Relaxed structures: CaHg

In CaHg, every Ca atom was replaced by Sr, Y or La. Each began in the structure of CaHg, and the atoms and the lattice relaxed within its symmetry.

CaHg (Pm-3m), relaxed in PBE (VASP):
{"group": "Pm-3m", "cell": {"a": 3.802}, "sites": [["Ca", "1a", 0, 0, 0], ["Hg", "1b", 0.5, 0.5, 0.5]]}

CaHg (Pm-3m), relaxed in PBEsol (GPAW):
{"group": "Pm-3m", "cell": {"a": 3.731}, "sites": [["Ca", "1a", 0, 0, 0], ["Hg", "1b", 0.5, 0.5, 0.5]]}

LaHg (Pm-3m), relaxed in PBEsol (GPAW):
{"group": "Pm-3m", "cell": {"a": 3.848}, "sites": [["Hg", "1b", 0.5, 0.5, 0.5], ["La", "1a", 0, 0, 0]]}

LaHg (Pm-3m), relaxed in PBE+D3 (CP2K):
{"group": "Pm-3m", "cell": {"a": 3.872}, "sites": [["Hg", "1b", 0.5, 0.5, 0.5], ["La", "1a", 0, 0, 0]]}

YHg (Pm-3m), held on the lattice of CaHg, relaxed in PBE (VASP):
{"group": "Pm-3m", "cell": {"a": 3.802}, "sites": [["Hg", "1b", 0.5, 0.5, 0.5], ["Y", "1a", 0, 0, 0]]}

YHg (Pm-3m), held on the lattice of CaHg, relaxed in r2SCAN (VASP):
{"group": "Pm-3m", "cell": {"a": 3.758}, "sites": [["Hg", "1b", 0.5, 0.5, 0.5], ["Y", "1a", 0, 0, 0]]}
